Relaxed structures: TiCo2Hg

Films of TiCo2Hg with (110) faces were cut to different thicknesses. Each has the bulk's composition, and bare surfaces. The in-plane lattice was held at the bulk's, and all atoms relaxed.

TiCo2Hg (Fm-3m), relaxed in r2SCAN:
{"group": "Fm-3m", "cell": {"a": 6.002}, "sites": [["Co", "8c", 0.25, 0.25, 0.25], ["Hg", "4a", 0, 0, 0], ["Ti", "4b", 0, 0, 0.5]]}

The (110) surface of TiCo2Hg (Fm-3m), 4.3 Å film, relaxed in PBE:
8
Lattice="4.2849 0 0 0 6.0598 0 0 0 15.1425" pbc="T T F"
Hg 2.142 3.03 6.024
Ti 2.142 0 6.621
Co 0 1.634 6.809
Co 0 4.426 6.809
Co 2.142 1.396 8.333
Co 2.142 4.664 8.333
Ti 0 3.03 8.521
Hg 0 0 9.119

The (110) surface of TiCo2Hg (Fm-3m), 4.3 Å film, relaxed in r2SCAN:
8
Lattice="4.2442 0 0 0 6.0022 0 0 0 15.1425" pbc="T T F"
Hg 2.122 3.001 6.06
Ti 2.122 0 6.611
Co 0 1.643 6.825
Co 0 4.359 6.825
Co 2.122 1.358 8.317
Co 2.122 4.644 8.317
Ti 0 3.001 8.532
Hg 0 0 9.083

The (110) surface of TiCo2Hg (Fm-3m), 6.4 Å film, relaxed in PBE:
12
Lattice="4.2849 0 0 0 6.0598 0 0 0 17.285" pbc="T T F"
Hg 2.142 3.03 5.994
Co 0 1.674 6.691
Co 0 4.385 6.691
Ti 2.142 0 6.751
Hg 0 0 8.642
Co 2.142 1.603 8.642
Ti 0 3.03 8.642
Co 2.142 4.457 8.642
Ti 2.142 0 10.534
Co 0 1.674 10.594
Co 0 4.385 10.594
Hg 2.142 3.03 11.291

The (110) surface of TiCo2Hg (Fm-3m), 6.4 Å film, relaxed in r2SCAN:
12
Lattice="4.2442 0 0 0 6.0022 0 0 0 17.285" pbc="T T F"
Hg 2.122 3.001 6.049
Co 0 1.66 6.715
Co 0 4.342 6.715
Ti 2.122 0 6.757
Hg 0 0 8.642
Co 2.122 1.591 8.642
Ti 0 3.001 8.642
Co 2.122 4.411 8.642
Ti 2.122 0 10.528
Co 0 1.66 10.57
Co 0 4.342 10.57
Hg 2.122 3.001 11.236

The (110) surface of TiCo2Hg (Fm-3m), 8.6 Å film, relaxed in PBE:
16
Lattice="4.2849 0 0 0 6.0598 0 0 0 19.4274" pbc="T T F"
Hg 2.142 3.03 5.891
Ti 2.142 0 6.656
Co 0 1.758 6.763
Co 0 4.302 6.763
Co 2.142 1.611 8.413
Co 2.142 4.448 8.413
Hg 0 0 8.709
Ti 0 3.03 8.774
Ti 2.142 0 10.654
Hg 2.142 3.03 10.719
Co 0 1.418 11.014
Co 0 4.641 11.014
Co 2.142 1.272 12.664
Co 2.142 4.788 12.664
Ti 0 3.03 12.771
Hg 0 0 13.537

The (110) surface of TiCo2Hg (Fm-3m), 8.6 Å film, relaxed in r2SCAN:
16
Lattice="4.2442 0 0 0 6.0022 0 0 0 19.4274" pbc="T T F"
Hg 2.122 3.001 5.964
Ti 2.122 0 6.672
Co 0 1.742 6.793
Co 0 4.261 6.793
Co 2.122 1.59 8.436
Co 2.122 4.413 8.436
Hg 0 0 8.716
Ti 0 3.001 8.777
Ti 2.122 0 10.65
Hg 2.122 3.001 10.712
Co 0 1.411 10.992
Co 0 4.591 10.992
Co 2.122 1.259 12.634
Co 2.122 4.743 12.634
Ti 0 3.001 12.755
Hg 0 0 13.463
